Crystal record: Co6NiPdSi8 (R3)

Co6NiPdSi8 was modelled from Co3NiSi4 (R3; itself made from CoSi by substitution) by replacing 50% of the Ni by Pd in an ordered pattern.

How was it computed?
r2SCAN: meta-GGA DFT (VASP), gave the structure
PBEsol: plane-wave DFT (VASP), relaxed for itself
PET-OMat-S: machine-learned potential, relaxed for itself

Computing times, on virtual CPUs of a shared AMD EPYC server
Method | k-points | One run
r2SCAN (VASP) | 7×7×7 | not given
r2SCAN (GPAW) | 7×7×7 | 13 min on 8 CPUs
PBEsol (VASP) | 7×7×7 | not given
r2SCAN+rVV10 (VASP) | 7×7×7 | not given
PET-OMat-S | n/a | under 1 s on 1 CPU
One run is the wall time to compute the 16-atom cell from scratch, at fixed geometry with those k-points, plus any analysis of its bands, orbitals and charges, which differs between methods.

The properties listed below are for a state with no moment on Co or Ni. The density of states is a broadened average over interpolated bands, and can be 20% or more from the value at the Fermi level itself.

Where are the atoms?
data_Co6NiPdSi8
_symmetry_space_group_name_H-M 'R3'
_symmetry_Int_Tables_number 146
_cell_length_a 6.27
_cell_length_b 6.27
_cell_length_c 15.518
_cell_angle_alpha 90
_cell_angle_beta 90
_cell_angle_gamma 120
loop_
_atom_site_label
_atom_site_fract_x
_atom_site_fract_y
_atom_site_fract_z
Si1 0.6292 0.0569 0.1369
Si2 0.2584 0.2269 0.3069
Si3 0 0 0.58
Si4 0 0 0.0832
Co1 0.4013 0.0953 0.0261
Co2 0.0311 0.2678 0.1913
Pd1 0 0 0.9264
Ni1 0 0 0.427

What is known of its stability?
At 0 K, PET-OMat-S finds no imaginary vibration at the zone centre.

What does the calculation predict?
Formation energy (eV/atom): r2SCAN gives −0.437, PBEsol gives −0.652, PET-OMat-S gives −0.537
Volume per atom (Å³): r2SCAN gives 11.01, PBEsol gives 11.01, PET-OMat-S gives 11.31
Bulk modulus (GPa): PET-OMat-S gives 209
Density of states within 0.4 eV of E_F (states/eV per atom): r2SCAN gives 0.34, PBEsol gives 0.35

It has no band gap in r2SCAN, and the states at the Fermi level are mainly Co d.